Relaxed structures: Fe2RhCo

Shear strain was applied to Fe2RhCo between [100] and [001]. The strain is the decrease of the right angle between them, in hundredths of a radian. Only the atoms relaxed in the strained cells.

Fe2RhCo (P4/mmm), +1.12% shear strain between [100] and [001], spin-polarized, relaxed in PBEsol (GPAW):
{"group": "P2/m", "cell": {"a": 2.884, "b": 2.884, "c": 5.813, "beta": 90.64}, "sites": [["Co", "1e", 0.5, 0.5, 0], ["Fe", "2m", 0.0006, 0, 0.7677], ["Rh", "1h", 0.5, 0.5, 0.5]]}

Fe2RhCo (P4/mmm), +2.25% shear strain between [100] and [001], spin-polarized, relaxed in PBEsol (GPAW):
{"group": "P2/m", "cell": {"a": 2.885, "b": 2.884, "c": 5.813, "beta": 91.29}, "sites": [["Co", "1e", 0.5, 0.5, 0], ["Fe", "2m", 0.0012, 0, 0.7677], ["Rh", "1h", 0.5, 0.5, 0.5]]}

Fe2RhCo (P4/mmm), +3.38% shear strain between [100] and [001], spin-polarized, relaxed in PBEsol (GPAW):
{"group": "P2/m", "cell": {"a": 2.885, "b": 2.884, "c": 5.814, "beta": 91.94}, "sites": [["Co", "1e", 0.5, 0.5, 0], ["Fe", "2m", 0.0017, 0, 0.7677], ["Rh", "1h", 0.5, 0.5, 0.5]]}
